Sr2Ni2Ru2SiGe3 (C2)

This crystal was derived from SrNiRuGe2 (I-4m2) by replacing 25% of the Ge by Si in an ordered pattern.

Our DFT code relaxed the cell in r2SCAN, with our DFT code's soft PAW datasets, plane waves to 500 eV, Gaussian smearing of 0.1 eV. A copy was also relaxed with PBEsol (our DFT code) and the machine-learned potential PET-OMat-S.

Computing times, on virtual CPUs of a shared AMD EPYC server
Method | k-points | One run
r2SCAN (our DFT code) | 5×6×6 | 2.5 min on 1 CPU
PBEsol (our DFT code) | 5×6×6 | 95 s on 1 CPU
rSCAN (VASP) | 5×6×6 | not given
PET-OMat-S | n/a | under 1 s on 1 CPU
One run is the wall time to compute the 10-atom cell from scratch, at fixed geometry with those k-points, plus any analysis of its bands, orbitals and charges, which differs between methods.

The properties listed below are for a state with no moment on Ni. The density of states is a broadened average over interpolated bands, and can be 20% or more from the value at the Fermi level itself.

The crystal is monoclinic (C2). Its primitive cell in fractional coordinates:
a, b, c = 5.749, 5.745, 6.242 Å; α, β, γ = 117.4°, 90.07°, 89.85°
Ni 0.7529 0.0045 0.5052
Ni 0.2471 0.5007 0.5052
Si 0 0.3549 0.7099
Ge 0.5 0.8653 0.7307
Ge 0.5 0.1373 0.2746
Ge 0 0.6342 0.2683
Sr 0 0.9999 0.9998
Sr 0.5 0.4995 0.999
Ru 0.753 0.5006 0.5036
Ru 0.247 0.0031 0.5036

At 0 K, r2SCAN finds no imaginary vibration at the zone centre.

Property | Method and value
Formation energy (eV/atom) | r2SCAN gives −0.574, PBEsol gives −0.557, PET-OMat-S gives −0.520
Volume per atom (Å³) | r2SCAN gives 18.31, PBEsol gives 17.69, PET-OMat-S gives 18.54
Bulk modulus (GPa) | PBEsol gives 91, PET-OMat-S gives 76
Density of states within 0.4 eV of E_F (states/eV per atom) | r2SCAN gives 0.39, PBEsol gives 0.45
Shear modulus (GPa) | PBEsol gives 60, PET-OMat-S gives 49
Debye temperature from elasticity (K) | PBEsol gives 371, PET-OMat-S gives 338

It has no band gap in r2SCAN.